TlInV2O6 (R3)

TlInV2O6 was built from InVO3 (R-3; itself made from V2O3 by substitution) by replacing 50% of the In by Tl in an ordered pattern.

We optimised the atoms and lattice with plane-wave PBEsol in VASP, keeping the symmetry. We then ran rSCAN (VASP) on the result. For comparison we relaxed it with local-orbital PBEsol+U (SIESTA; U = 3 eV on V 3d) and the machine-learned potential PET-OMat-S.

Computing times, on virtual CPUs of a shared server
Method | k-points | One run
PBEsol (VASP) | 5×5×5 | not given
PBEsol+U (SIESTA) | 5×5×5 | 3.4 min on 2 CPUs
rSCAN (VASP) | 5×5×5 | not given
PET-OMat-S | n/a | under 1 s on 1 CPU
One run is the wall time to compute the 10-atom cell from scratch, at fixed geometry with those k-points, plus any analysis of its bands, orbitals and charges, which differs between methods.

Spin-orbit coupling is left out of the properties listed below, though the crystal holds Tl.

The crystal is trigonal (R3). Its primitive cell in extended XYZ format, in Å:
10
Lattice="2.9639 1.7112 7.9033 -2.9639 1.7112 7.9033 0 -3.4224 7.9033" pbc="T T T"
O 1.35 1.326 9.587
O 1.82 -0.528 14.181
O -0.453 1.84 14.181
O -1.367 -1.312 14.181
O -1.824 0.506 9.587
O 0.474 -1.832 9.587
V 0 0 22.437
V 0 0 1.353
Tl 0 0 13.086
In 0 0 10.371

V has 3 O at 1.68 to 1.69 Å.

Property | Method and value
Band gap (eV) | PBEsol gives 2.00, PBEsol+U gives 2.37, rSCAN gives 2.48
Formation energy (eV/atom) | PBEsol gives −1.629
Volume per atom (Å³) | PBEsol gives 24.05, PBEsol+U gives 22.23, PET-OMat-S gives 25.41
Bulk modulus (GPa) | PET-OMat-S gives 9
Mean electronic permittivity | PBEsol gives 3.72

In PBEsol the gap is direct; the valence edge is mainly V d.

At 0 K, PBEsol finds a vibration that is very soft or unstable. Its PBEsol energy of mixing from InVO3 and TlVO3 in the R-3 structure is −13 meV/atom.